Relaxed structures: YLuTa2O8

One point defect at a time was put into YLuTa2O8: Lu-on-Ta antisite (site 1 of 2); O interstitial; Y interstitial. The perfect cell has 24 atoms. Its lattice was held, and the atoms relaxed.

YLuTa2O8 (C2), relaxed in PBE (VASP):
{"group": "C2", "cell": {"a": 7.004, "b": 11.024, "c": 5.083, "beta": 130.74}, "sites": [["Lu", "2a", 0, 0.3681, 0], ["O", "4c", 0.1559, 0.2102, 0.406], ["O", "4c", 0.1606, 0.7909, 0.912], ["O", "4c", 0.2449, 0.9678, 0.4667], ["O", "4c", 0.2454, 0.0313, 0.9644], ["Ta", "2a", 0, 0.8983, 0], ["Ta", "2b", 0, 0.1016, 0.5], ["Y", "2b", 0, 0.6316, 0.5]]}

A neutral Lu-on-Ta antisite (site 1 of 2) in YLuTa2O8 (C2), 24-atom cell, spin-polarized, relaxed in PBE (VASP):
24
Lattice="-0.1669 -5.5118 -3.8521 -0.1669 5.5118 -3.8521 7.0042 0 0.0333" pbc="T T T"
O -0.183 -0.37 -5.879
O 3.209 -0.212 -5.788
Ta 4.893 1.098 -5.758
Y 1.449 1.413 -5.753
O 3.554 2.409 -5.466
O 0.193 -3.172 -5.441
O 1.246 3.2 -4.206
O 4.941 -2.493 -4.14
O 1.544 -5.185 -3.951
O 5.167 0.347 -3.989
Lu -0.167 -1.449 -3.852
Ta -0.167 4.416 -3.852
Lu 3.335 -1.134 -3.835
Lu 3.335 4.095 -3.835
O 5.127 -5.185 -3.72
O 1.503 0.347 -3.682
O 1.729 -2.493 -3.531
O 5.425 3.2 -3.465
O 6.477 -3.172 -2.23
O 3.116 2.409 -2.205
O 3.461 -0.212 -1.883
Ta 1.777 1.098 -1.913
Y 5.222 1.413 -1.917
O 6.853 -0.37 -1.792

A neutral O interstitial in YLuTa2O8 (C2), 24-atom cell, relaxed in PBE (VASP):
25
Lattice="-0.1669 -5.5118 -3.8521 -0.1669 5.5118 -3.8521 7.0042 0 0.0333" pbc="T T T"
O -0.251 -0.359 -5.941
Ta 4.865 0.965 -5.763
Y 1.449 1.429 -5.793
O 3.168 -0.344 -5.645
O 3.592 2.292 -5.434
O 6.345 2.268 -5.183
O 4.669 -2.331 -4.204
O 1.297 3.202 -4.092
O 1.607 -5.203 -3.984
Lu 6.781 -1.408 -3.936
O 5.053 0.249 -3.932
O 4.897 -5.247 -3.753
Ta 3.276 -1.157 -3.814
Lu 3.323 4.029 -3.827
Ta 6.801 4.299 -3.85
O 1.467 0.308 -3.741
O 1.844 -2.321 -3.482
O 5.343 3.24 -3.274
O 6.527 -3.393 -2.815
O 3.017 2.264 -2.241
O 3.41 -0.416 -2.022
Ta 1.617 1.066 -1.924
Y 5.104 1.4 -1.885
O 6.807 -0.463 -1.798
O 0.211 2.263 -1.584

A neutral Y interstitial in YLuTa2O8 (C2), 24-atom cell, relaxed in PBE (VASP):
25
Lattice="-0.1669 -5.5118 -3.8521 -0.1669 5.5118 -3.8521 7.0042 0 0.0333" pbc="T T T"
O 6.518 2.183 -6.131
Y 1.789 1.548 -5.996
O 3.275 -0.345 -5.751
Ta 4.911 1.055 -5.817
O 6.674 -0.354 -5.682
O 3.701 2.422 -5.322
O 1.167 3.252 -4.251
O 4.697 -2.286 -4.067
O 1.54 -5.267 -3.851
Lu -0.167 -1.752 -3.852
Y -0.167 1.49 -3.852
Ta -0.167 4.627 -3.852
O 5.13 -5.267 -3.82
Ta 3.335 -0.947 -3.835
O 1.775 0.417 -3.836
O 4.895 0.417 -3.835
Lu 3.335 4.012 -3.835
O 1.973 -2.286 -3.604
O 5.503 3.252 -3.42
O 2.97 2.422 -2.349
O -0.003 -0.354 -1.989
O 3.395 -0.345 -1.92
Ta 1.759 1.055 -1.853
Y 4.881 1.548 -1.675
O 0.153 2.183 -1.54
